Relaxed structures: SnPtS4

In SnPtS4, every S atom was replaced by Se or Te. Each began in the structure of SnPtS4, and the atoms and the lattice relaxed within its symmetry.

SnPtS4 (P-3m1), relaxed in LDA (SIESTA):
{"group": "P-3m1", "cell": {"a": 3.605, "c": 10.171}, "sites": [["Pt", "1a", 0, 0, 0], ["S", "2d", "1/3", "2/3", 0.1162], ["S", "2d", "1/3", "2/3", 0.648], ["Sn", "1b", 0, 0, 0.5]]}

SnPtTe4 (P-3m1), relaxed in PBE+D3(BJ) (VASP):
{"group": "P-3m1", "cell": {"a": 4.117, "c": 11.065}, "sites": [["Pt", "1a", 0, 0, 0], ["Sn", "1b", 0, 0, 0.5], ["Te", "2d", "1/3", "2/3", 0.1197], ["Te", "2d", "1/3", "2/3", 0.6641]]}

SnPtTe4 (P-3m1), relaxed in LDA (SIESTA):
{"group": "P-3m1", "cell": {"a": 4.099, "c": 11.07}, "sites": [["Pt", "1a", 0, 0, 0], ["Sn", "1b", 0, 0, 0.5], ["Te", "2d", "1/3", "2/3", 0.1199], ["Te", "2d", "1/3", "2/3", 0.6627]]}

SnPtSe4 (P-3m1), held on the lattice of SnPtS4, relaxed in PBE+D3(BJ) (VASP):
{"group": "P-3m1", "cell": {"a": 3.614, "c": 10.653}, "sites": [["Pt", "1a", 0, 0, 0], ["Se", "2d", "1/3", "2/3", 0.1265], ["Se", "2d", "1/3", "2/3", 0.6556], ["Sn", "1b", 0, 0, 0.5]]}
